Relaxed structures: HfTaVC2

In HfTaVC2, every Ta atom was replaced by Mo or W. Each began in the structure of HfTaVC2, and the atoms and the lattice relaxed within its symmetry.

HfTaVC2 (R3m), relaxed in PBEsol (VASP):
{"group": "R3m", "cell": {"a": 3.108, "c": 21.949}, "sites": [["C", "3a", 0, 0, 0.3875], ["C", "3a", 0, 0, 0.6147], ["Hf", "3a", 0, 0, 0.2237], ["Ta", "3a", 0, 0, 0.7733], ["V", "3a", 0, 0, 0.0008]]}

HfMoVC2 (R3m), relaxed in PBEsol (VASP):
{"group": "R3m", "cell": {"a": 3.089, "c": 21.441}, "sites": [["C", "3a", 0, 0, 0.3904], ["C", "3a", 0, 0, 0.6146], ["Hf", "3a", 0, 0, 0.2213], ["Mo", "3a", 0, 0, 0.7721], ["V", "3a", 0, 0, 0.0016]]}
